Relaxed structures: Ir3SnO8

One point defect at a time was put into Ir3SnO8: Sn-on-Ir antisite (site 2 of 2); N interstitial; H interstitial. The perfect cell has 24 atoms. Its lattice was held, and the atoms relaxed.

Ir3SnO8 (P2/m), relaxed in PBEsol:
{"group": "P2/m", "cell": {"a": 4.553, "b": 3.176, "c": 9.088, "beta": 90.06}, "sites": [["Ir", "1h", 0.5, 0.5, 0.5], ["Ir", "2m", 0.0002, 0, 0.7391], ["O", "2m", 0.3009, 0, 0.8971], ["O", "2m", 0.3111, 0, 0.4081], ["O", "2n", 0.1842, 0.5, 0.1651], ["O", "2n", 0.1897, 0.5, 0.6477], ["Sn", "1e", 0.5, 0.5, 0]]}

A neutral Sn-on-Ir antisite (site 2 of 2) in Ir3SnO8 (P2/m), 24-atom cell, relaxed in PBEsol:
{"group": "C2/m", "cell": {"a": 9.106, "b": 6.352, "c": 10.16, "beta": 116.56}, "sites": [["Ir", "2d", 0, 0.5, 0.5], ["Ir", "8j", 0.128, 0.2498, 0.2553], ["O", "4i", 0.0098, 0.5, 0.8417], ["O", "4i", 0.0118, 0, 0.8345], ["O", "4i", 0.2304, 0.5, 0.6493], ["O", "4i", 0.2344, 0, 0.6582], ["O", "8j", 0.0497, 0.2586, 0.4042], ["O", "8j", 0.201, 0.2461, 0.1004], ["Sn", "2c", 0, 0, 0.5], ["Sn", "4i", 0.249, 0.5, 0.0026]]}

A neutral N interstitial in Ir3SnO8 (P2/m), 24-atom cell, relaxed in PBEsol:
25
Lattice="-4.553 3.1758 0.0026 4.553 3.1758 -0.0026 0.0051 -3.1758 -9.0884" pbc="T T T"
Sn 2.177 1.44 -8.947
O -1.365 -0.117 -8.151
O 3.159 -0.15 -8.096
O 0.857 -1.677 -7.629
O 0.834 1.508 -7.546
Ir 0.034 -0.095 -6.747
Ir 0.037 3.106 -6.735
O -0.778 1.507 -5.954
O 3.727 1.516 -5.961
O 1.48 -0.062 -5.435
O 1.477 3.146 -5.421
Ir -2.144 1.547 -4.648
Ir 2.343 1.542 -4.623
O -1.249 -0.064 -3.872
O -1.233 3.174 -3.911
O -3.417 1.589 -3.25
O 0.988 1.558 -3.222
Ir 0.145 3.229 -2.513
Ir 0.083 -0.073 -2.401
O -1.059 2.228 -1.566
O -0.816 4.715 -1.62
N -1.013 0.967 -1.419
O 1.274 3.058 -0.875
O -3.242 3.049 -0.836
Sn -2.234 4.642 -0.055

A neutral H interstitial in Ir3SnO8 (P2/m), 24-atom cell, relaxed in PBEsol:
25
Lattice="-4.553 3.1758 0.0026 4.553 3.1758 -0.0026 0.0051 -3.1758 -9.0884" pbc="T T T"
H 0.1 -1.595 -8.649
O -1.434 -0.033 -8.118
O 3.119 0.019 -8.121
O 0.703 -1.595 -7.84
O 0.741 1.581 -7.681
Ir -0.011 0.002 -6.725
Ir -0.011 3.16 -6.725
O 3.728 1.581 -5.87
O -0.806 1.581 -5.837
O 1.464 -0.007 -5.434
O 1.464 3.168 -5.434
Ir -2.262 1.581 -4.556
Ir 2.294 1.581 -4.564
O -1.426 -0.006 -3.695
O -1.426 3.167 -3.695
O -3.685 1.581 -3.254
O 0.862 1.581 -3.254
Ir 0.037 0.005 -2.403
Ir 0.037 3.156 -2.403
O -0.697 4.756 -1.484
O -0.74 1.581 -1.4
O 1.435 3.121 -0.987
O -3.118 3.217 -0.985
Sn -2.093 4.756 -0.069
Sn 2.178 4.756 -0.05
